Relaxed structures: PtSi

The amount of Ge in PtSi was varied, by putting it in place of one Si atom in cells of 32, 16 and 8 atoms. In each cell the atoms and the lattice relaxed.

Ge substituting for Si in PtSi (Pnma), 6.25% Ge, relaxed in PBEsol (VASP):
32
Lattice="-5.5698 0 -5.9184 5.577 0 -5.9251 5.5734 -7.2555 -0.0034" pbc="T T T"
Pt 0.012 -0.898 -10.709
Pt 2.818 -4.542 -10.027
Si 6.577 -6.349 -9.392
Si 0.997 -2.711 -9.379
Si 4.586 -4.542 -8.378
Si -0.987 -0.9 -8.375
Pt 2.755 -6.349 -7.78
Pt 8.363 -6.349 -7.755
Pt 2.781 -2.746 -7.734
Pt 5.598 -6.349 -7.095
Pt -0.008 -2.725 -7.062
Pt 5.566 -2.717 -7.065
Si 1.784 -4.541 -6.428
Si 7.384 -4.527 -6.434
Si -3.789 -0.901 -6.425
Si 1.811 -0.914 -6.43
Ge 3.781 -6.349 -5.395
Si 9.355 -6.349 -5.431
Si -1.79 -2.722 -5.415
Si 3.784 -2.72 -5.418
Pt 0.008 -4.544 -4.787
Pt 5.61 -4.5 -4.785
Pt 0.037 -0.941 -4.782
Pt 2.77 -4.473 -4.063
Pt -2.803 -0.969 -4.06
Pt 2.814 -0.899 -4.105
Si 6.557 -6.349 -3.488
Si 0.993 -2.73 -3.457
Si 4.583 -4.531 -2.468
Si -0.99 -0.911 -2.465
Pt 2.778 -2.695 -1.812
Pt 5.555 -6.349 -1.15

Ge substituting for Si in PtSi (Pnma), 12.5% Ge, relaxed in PBEsol (VASP):
16
Lattice="-5.5952 3.6183 0.0047 5.5952 3.6183 -0.0047 0.0049 3.6183 -5.9523" pbc="T T T"
Si -1.792 4.523 -5.453
Ge -1.79 8.141 -5.427
Pt 0.033 6.297 -4.804
Pt 0.033 9.986 -4.804
Pt -2.799 6.277 -4.088
Pt 2.796 6.387 -4.093
Si 1.025 4.523 -3.476
Si 0.984 8.141 -3.488
Si -1.001 2.724 -2.478
Si -1.001 6.322 -2.478
Pt -2.839 4.523 -1.835
Pt 2.799 4.523 -1.833
Pt -0.025 0.905 -1.161
Pt 0.022 4.523 -1.186
Si 1.796 2.719 -0.507
Si 1.796 6.326 -0.507

Ge substituting for Si in PtSi (Pnma), 25% Ge, relaxed in PBEsol (VASP):
8
Lattice="0 -3.6189 0 -5.6293 0 0.0071 0.0075 0 -5.9774" pbc="T T T"
Ge -1.792 -2.714 -5.454
Pt -5.576 -0.905 -4.814
Pt -2.834 -0.905 -4.07
Si -4.61 -2.714 -3.491
Si -1.011 -0.905 -2.497
Pt -2.842 -2.714 -1.84
Pt -5.621 -2.714 -1.202
Si -3.83 -0.905 -0.506
